Relaxed structures: MgCd3S4

In MgCd3S4, every S atom was replaced by Se or Te. Each began in the structure of MgCd3S4, and the atoms and the lattice relaxed within its symmetry.

MgCd3S4 (R3m), relaxed in LDA (VASP):
{"group": "R3m", "cell": {"a": 4.058, "c": 39.633}, "sites": [["Cd", "3a", 0, 0, 0.2516], ["Cd", "3a", 0, 0, 0.5], ["Cd", "3a", 0, 0, 0.7488], ["Mg", "3a", 0, 0, 0.9994], ["S", "3a", 0, 0, 0.0605], ["S", "3a", 0, 0, 0.3147], ["S", "3a", 0, 0, 0.5631], ["S", "3a", 0, 0, 0.8118]]}

MgCd3S4 (R3m), relaxed in r2SCAN+D3(BJ) (our DFT code):
{"group": "R3m", "cell": {"a": 4.098, "c": 40.145}, "sites": [["Cd", "3a", 0, 0, 0.2513], ["Cd", "3a", 0, 0, 0.4999], ["Cd", "3a", 0, 0, 0.7482], ["Mg", "3a", 0, 0, 0.0005], ["S", "3a", 0, 0, 0.1883], ["S", "3a", 0, 0, 0.4369], ["S", "3a", 0, 0, 0.685], ["S", "3a", 0, 0, 0.9399]]}

MgCd3S4 (R3m), relaxed in MS1 (VASP):
{"group": "R3m", "cell": {"a": 4.136, "c": 40.524}, "sites": [["Cd", "3a", 0, 0, 0.2516], ["Cd", "3a", 0, 0, 0.4998], ["Cd", "3a", 0, 0, 0.748], ["Mg", "3a", 0, 0, 0.0005], ["S", "3a", 0, 0, 0.1885], ["S", "3a", 0, 0, 0.4367], ["S", "3a", 0, 0, 0.6848], ["S", "3a", 0, 0, 0.9401]]}

MgCd3Se4 (R3m), relaxed in LDA (VASP):
{"group": "R3m", "cell": {"a": 4.242, "c": 41.412}, "sites": [["Cd", "3a", 0, 0, 0.2509], ["Cd", "3a", 0, 0, 0.5], ["Cd", "3a", 0, 0, 0.7487], ["Mg", "3a", 0, 0, 0.0007], ["Se", "3a", 0, 0, 0.188], ["Se", "3a", 0, 0, 0.437], ["Se", "3a", 0, 0, 0.6856], ["Se", "3a", 0, 0, 0.9391]]}

MgCd3Se4 (R3m), relaxed in MS1 (VASP):
{"group": "R3m", "cell": {"a": 4.323, "c": 42.271}, "sites": [["Cd", "3a", 0, 0, 0.2511], ["Cd", "3a", 0, 0, 0.5], ["Cd", "3a", 0, 0, 0.7485], ["Mg", "3a", 0, 0, 0.0005], ["Se", "3a", 0, 0, 0.1881], ["Se", "3a", 0, 0, 0.4369], ["Se", "3a", 0, 0, 0.6854], ["Se", "3a", 0, 0, 0.9394]]}

MgCd3Te4 (R3m), relaxed in LDA (VASP):
{"group": "R3m", "cell": {"a": 4.541, "c": 44.353}, "sites": [["Cd", "3a", 0, 0, 0.2504], ["Cd", "3a", 0, 0, 0.5], ["Cd", "3a", 0, 0, 0.7497], ["Mg", "3a", 0, 0, 0.9996], ["Te", "3a", 0, 0, 0.0619], ["Te", "3a", 0, 0, 0.3132], ["Te", "3a", 0, 0, 0.5627], ["Te", "3a", 0, 0, 0.8124]]}

MgCd3Te4 (R3m), relaxed in r2SCAN+D3(BJ) (our DFT code):
{"group": "R3m", "cell": {"a": 4.596, "c": 44.937}, "sites": [["Cd", "3a", 0, 0, 0.2508], ["Cd", "3a", 0, 0, 0.5], ["Cd", "3a", 0, 0, 0.7495], ["Mg", "3a", 0, 0, 0.9995], ["Te", "3a", 0, 0, 0.0615], ["Te", "3a", 0, 0, 0.3137], ["Te", "3a", 0, 0, 0.5628], ["Te", "3a", 0, 0, 0.8122]]}

MgCd3Te4 (R3m), relaxed in MS1 (VASP):
{"group": "R3m", "cell": {"a": 4.623, "c": 45.214}, "sites": [["Cd", "3a", 0, 0, 0.2502], ["Cd", "3a", 0, 0, 0.5], ["Cd", "3a", 0, 0, 0.7496], ["Mg", "3a", 0, 0, 0.0004], ["Te", "3a", 0, 0, 0.1876], ["Te", "3a", 0, 0, 0.4373], ["Te", "3a", 0, 0, 0.6868], ["Te", "3a", 0, 0, 0.9382]]}

MgCd3Se4 (R3m), held on the lattice of MgCd3S4, relaxed in r2SCAN (our DFT code):
{"group": "R3m", "cell": {"a": 4.119, "c": 40.347}, "sites": [["Cd", "3a", 0, 0, 0.2522], ["Cd", "3a", 0, 0, 0.5003], ["Cd", "3a", 0, 0, 0.7486], ["Mg", "3a", 0, 0, 0.9989], ["Se", "3a", 0, 0, 0.0598], ["Se", "3a", 0, 0, 0.3154], ["Se", "3a", 0, 0, 0.5632], ["Se", "3a", 0, 0, 0.8116]]}

MgCd3Se4 (R3m), held on the lattice of MgCd3S4, relaxed in PBEsol (our DFT code):
{"group": "R3m", "cell": {"a": 4.092, "c": 39.988}, "sites": [["Cd", "3a", 0, 0, 0.2513], ["Cd", "3a", 0, 0, 0.4998], ["Cd", "3a", 0, 0, 0.7479], ["Mg", "3a", 0, 0, 0.0012], ["Se", "3a", 0, 0, 0.1883], ["Se", "3a", 0, 0, 0.4368], ["Se", "3a", 0, 0, 0.6847], ["Se", "3a", 0, 0, 0.9399]]}

MgCd3Se4 (R3m), held on the lattice of MgCd3S4, relaxed in LDA (VASP):
{"group": "R3m", "cell": {"a": 4.058, "c": 39.633}, "sites": [["Cd", "3a", 0, 0, 0.2514], ["Cd", "3a", 0, 0, 0.4998], ["Cd", "3a", 0, 0, 0.7478], ["Mg", "3a", 0, 0, 0.0013], ["Se", "3a", 0, 0, 0.1884], ["Se", "3a", 0, 0, 0.4367], ["Se", "3a", 0, 0, 0.6845], ["Se", "3a", 0, 0, 0.9401]]}

MgCd3Se4 (R3m), held on the lattice of MgCd3S4, relaxed in MS1 (VASP):
{"group": "R3m", "cell": {"a": 4.136, "c": 40.524}, "sites": [["Cd", "3a", 0, 0, 0.2515], ["Cd", "3a", 0, 0, 0.4997], ["Cd", "3a", 0, 0, 0.7478], ["Mg", "3a", 0, 0, 0.001], ["Se", "3a", 0, 0, 0.1885], ["Se", "3a", 0, 0, 0.4368], ["Se", "3a", 0, 0, 0.6847], ["Se", "3a", 0, 0, 0.9401]]}
